MgLaNS (P4/mmm)

This crystal was built from MgScNO (P4/mmm) by replacing O by S, then replacing Sc by La.

We optimised the atoms and lattice with plane-wave r2SCAN in our DFT code, keeping the symmetry. We then ran the hybrid HSE06 (our DFT code) on the result. For comparison we relaxed it with PBEsol (VASP).

Computing times, on virtual CPUs of a shared AMD EPYC server
Method | k-points | One run
r2SCAN (our DFT code) | 8×8×5 | 22 s on 1 CPU
PBEsol (VASP) | 8×8×5 | not given
LAK (VASP) | 8×8×5 | not given
TASK (VASP) | 8×8×5 | not given
r2SCANh (VASP) | 5×5×3 | not given
HSE06 (our DFT code) | 5×5×3 | 21 s on 1 CPU
RPA@r2SCAN (VASP) | n/a | not given
One run is the wall time to compute the 4-atom cell from scratch, at fixed geometry with those k-points, plus any analysis of its bands, orbitals and charges, which differs between methods. The RPA's time for a cell covers about twenty starts of its program, on the primitive cell and several k-meshes, which count as one run.

A machine-learned potential finds that this structure, once disturbed, distorts and gains at least 146 meV per atom. The formation energy's elemental references include the S8 molecule.

{"space_group": "P4/mmm (No. 123)", "abc_angstrom": [3.628, 3.628, 5.814], "angles": [90, 90, 90], "sites": [["N", "1b", 0, 0, 0.5], ["S", "1c", 0.5, 0.5, 0], ["Mg", "1a", 0, 0, 0], ["La", "1d", 0.5, 0.5, 0.5]]}

La has 4 N at 2.57 and 2 S at 2.91 Å; Mg has 4 S at 2.57 Å.

Property | Method and value
Band gap (eV) | r2SCAN gives 0.65, HSE06 gives 1.20, PBEsol gives 0.20
Formation energy (eV/atom) | r2SCAN gives −1.455, PBEsol gives −1.307
Volume per atom (Å³) | r2SCAN gives 19.13, PBEsol gives 18.63
Bulk modulus (GPa) | PBEsol gives 98
Harmonic-mean electron mass (m_e) | r2SCAN gives 0.328
Shear modulus (GPa) | PBEsol gives 57

In r2SCAN the gap is direct; the valence edge is mainly N p; the conduction edge is mainly Mg s.

At 0 K, r2SCAN finds it unstable, with imaginary vibration at the zone centre (down to 306i cm⁻¹). The RPA's numerical error is about 5 meV per atom in a crystal with a clear gap and 15 in one without, or at times three times that, so it doesn't resolve smaller differences. In RPA@r2SCAN (VASP), at the r2SCAN geometry, this crystal's formation energy from the elements is −1.420 eV/atom.